Relaxed structures: Be3Zn3S5Se

Biaxial strain was applied to Be3Zn3S5Se in the (0001) plane. Positive strain is tensile. Indices refer to the conventional cell of the ordered crystal (P3m1). The atoms and the rest of the lattice relaxed, so that the only stress is the imposed one.

Be3Zn3S5Se (P3m1), -2% biaxial strain in the (0001) plane, relaxed in r2SCAN:
{"group": "P3m1", "cell": {"a": 3.584, "c": 18.285}, "sites": [["Be", "1a", 0, 0, 0.99], ["Be", "1b", "1/3", "2/3", 0.8391], ["Be", "1c", "2/3", "1/3", 0.334], ["S", "1a", 0, 0, 0.6249], ["S", "1b", "1/3", "2/3", 0.2979], ["S", "1b", "1/3", "2/3", 0.954], ["S", "1c", "2/3", "1/3", 0.4482], ["S", "1c", "2/3", "1/3", 0.8027], ["Se", "1a", 0, 0, 0.1115], ["Zn", "1a", 0, 0, 0.4991], ["Zn", "1b", "1/3", "2/3", 0.1723], ["Zn", "1c", "2/3", "1/3", 0.6762]]}

Be3Zn3S5Se (P3m1), -2% biaxial strain in the (0001) plane, relaxed in PBEsol:
{"group": "P3m1", "cell": {"a": 3.56, "c": 18.187}, "sites": [["Be", "1a", 0, 0, 0.9896], ["Be", "1b", "1/3", "2/3", 0.839], ["Be", "1c", "2/3", "1/3", 0.3337], ["S", "1a", 0, 0, 0.6249], ["S", "1b", "1/3", "2/3", 0.2982], ["S", "1b", "1/3", "2/3", 0.954], ["S", "1c", "2/3", "1/3", 0.448], ["S", "1c", "2/3", "1/3", 0.803], ["Se", "1a", 0, 0, 0.1111], ["Zn", "1a", 0, 0, 0.4992], ["Zn", "1b", "1/3", "2/3", 0.1727], ["Zn", "1c", "2/3", "1/3", 0.6766]]}

Be3Zn3S5Se (P3m1), -1% biaxial strain in the (0001) plane, relaxed in r2SCAN:
{"group": "P3m1", "cell": {"a": 3.621, "c": 18.196}, "sites": [["Be", "1a", 0, 0, 0.9899], ["Be", "1b", "1/3", "2/3", 0.8388], ["Be", "1c", "2/3", "1/3", 0.334], ["S", "1a", 0, 0, 0.6253], ["S", "1b", "1/3", "2/3", 0.2983], ["S", "1b", "1/3", "2/3", 0.9542], ["S", "1c", "2/3", "1/3", 0.4488], ["S", "1c", "2/3", "1/3", 0.8027], ["Se", "1a", 0, 0, 0.1121], ["Zn", "1a", 0, 0, 0.4985], ["Zn", "1b", "1/3", "2/3", 0.1718], ["Zn", "1c", "2/3", "1/3", 0.6755]]}

Be3Zn3S5Se (P3m1), -1% biaxial strain in the (0001) plane, relaxed in PBEsol:
{"group": "P3m1", "cell": {"a": 3.596, "c": 18.093}, "sites": [["Be", "1a", 0, 0, 0.9895], ["Be", "1b", "1/3", "2/3", 0.8386], ["Be", "1c", "2/3", "1/3", 0.3337], ["S", "1a", 0, 0, 0.6253], ["S", "1b", "1/3", "2/3", 0.2986], ["S", "1b", "1/3", "2/3", 0.9543], ["S", "1c", "2/3", "1/3", 0.4486], ["S", "1c", "2/3", "1/3", 0.8031], ["Se", "1a", 0, 0, 0.1117], ["Zn", "1a", 0, 0, 0.4987], ["Zn", "1b", "1/3", "2/3", 0.1722], ["Zn", "1c", "2/3", "1/3", 0.6759]]}

Be3Zn3S5Se (P3m1), +1% biaxial strain in the (0001) plane, relaxed in r2SCAN:
{"group": "P3m1", "cell": {"a": 3.694, "c": 18.023}, "sites": [["Be", "1a", 0, 0, 0.9899], ["Be", "1b", "1/3", "2/3", 0.8383], ["Be", "1c", "2/3", "1/3", 0.334], ["S", "1a", 0, 0, 0.6259], ["S", "1b", "1/3", "2/3", 0.2989], ["S", "1b", "1/3", "2/3", 0.9547], ["S", "1c", "2/3", "1/3", 0.4499], ["S", "1c", "2/3", "1/3", 0.8028], ["Se", "1a", 0, 0, 0.1134], ["Zn", "1a", 0, 0, 0.4975], ["Zn", "1b", "1/3", "2/3", 0.1709], ["Zn", "1c", "2/3", "1/3", 0.674]]}

Be3Zn3S5Se (P3m1), +1% biaxial strain in the (0001) plane, relaxed in PBEsol:
{"group": "P3m1", "cell": {"a": 3.669, "c": 17.909}, "sites": [["Be", "1a", 0, 0, 0.9893], ["Be", "1b", "1/3", "2/3", 0.838], ["Be", "1c", "2/3", "1/3", 0.3336], ["S", "1a", 0, 0, 0.626], ["S", "1b", "1/3", "2/3", 0.2993], ["S", "1b", "1/3", "2/3", 0.9548], ["S", "1c", "2/3", "1/3", 0.4497], ["S", "1c", "2/3", "1/3", 0.8032], ["Se", "1a", 0, 0, 0.113], ["Zn", "1a", 0, 0, 0.4976], ["Zn", "1b", "1/3", "2/3", 0.1712], ["Zn", "1c", "2/3", "1/3", 0.6743]]}

Be3Zn3S5Se (P3m1), +2% biaxial strain in the (0001) plane, relaxed in r2SCAN:
{"group": "P3m1", "cell": {"a": 3.73, "c": 17.939}, "sites": [["Be", "1a", 0, 0, 0.9899], ["Be", "1b", "1/3", "2/3", 0.8381], ["Be", "1c", "2/3", "1/3", 0.334], ["S", "1a", 0, 0, 0.6262], ["S", "1b", "1/3", "2/3", 0.2992], ["S", "1b", "1/3", "2/3", 0.9549], ["S", "1c", "2/3", "1/3", 0.4503], ["S", "1c", "2/3", "1/3", 0.8028], ["Se", "1a", 0, 0, 0.114], ["Zn", "1a", 0, 0, 0.497], ["Zn", "1b", "1/3", "2/3", 0.1704], ["Zn", "1c", "2/3", "1/3", 0.6733]]}

Be3Zn3S5Se (P3m1), +2% biaxial strain in the (0001) plane, relaxed in PBEsol:
{"group": "P3m1", "cell": {"a": 3.705, "c": 17.821}, "sites": [["Be", "1a", 0, 0, 0.9892], ["Be", "1b", "1/3", "2/3", 0.8378], ["Be", "1c", "2/3", "1/3", 0.3336], ["S", "1a", 0, 0, 0.6264], ["S", "1b", "1/3", "2/3", 0.2996], ["S", "1b", "1/3", "2/3", 0.955], ["S", "1c", "2/3", "1/3", 0.4502], ["S", "1c", "2/3", "1/3", 0.8033], ["Se", "1a", 0, 0, 0.1136], ["Zn", "1a", 0, 0, 0.497], ["Zn", "1b", "1/3", "2/3", 0.1707], ["Zn", "1c", "2/3", "1/3", 0.6736]]}

Be3Zn3S5Se (P3m1), +2% biaxial strain in the (0001) plane, other dimensions held, relaxed in r2SCAN:
{"group": "P3m1", "cell": {"a": 3.73, "c": 18.109}, "sites": [["Be", "1a", 0, 0, 0.9901], ["Be", "1b", "1/3", "2/3", 0.8383], ["Be", "1c", "2/3", "1/3", 0.3342], ["S", "1a", 0, 0, 0.626], ["S", "1b", "1/3", "2/3", 0.2989], ["S", "1b", "1/3", "2/3", 0.9547], ["S", "1c", "2/3", "1/3", 0.4501], ["S", "1c", "2/3", "1/3", 0.8026], ["Se", "1a", 0, 0, 0.1138], ["Zn", "1a", 0, 0, 0.4972], ["Zn", "1b", "1/3", "2/3", 0.1705], ["Zn", "1c", "2/3", "1/3", 0.6735]]}

Be3Zn3S5Se (P3m1), +2% biaxial strain in the (0001) plane, other dimensions held, relaxed in PBEsol:
{"group": "P3m1", "cell": {"a": 3.705, "c": 18.0}, "sites": [["Be", "1a", 0, 0, 0.9895], ["Be", "1b", "1/3", "2/3", 0.8381], ["Be", "1c", "2/3", "1/3", 0.3338], ["S", "1a", 0, 0, 0.6261], ["S", "1b", "1/3", "2/3", 0.2992], ["S", "1b", "1/3", "2/3", 0.9548], ["S", "1c", "2/3", "1/3", 0.45], ["S", "1c", "2/3", "1/3", 0.803], ["Se", "1a", 0, 0, 0.1135], ["Zn", "1a", 0, 0, 0.4973], ["Zn", "1b", "1/3", "2/3", 0.1709], ["Zn", "1c", "2/3", "1/3", 0.6738]]}
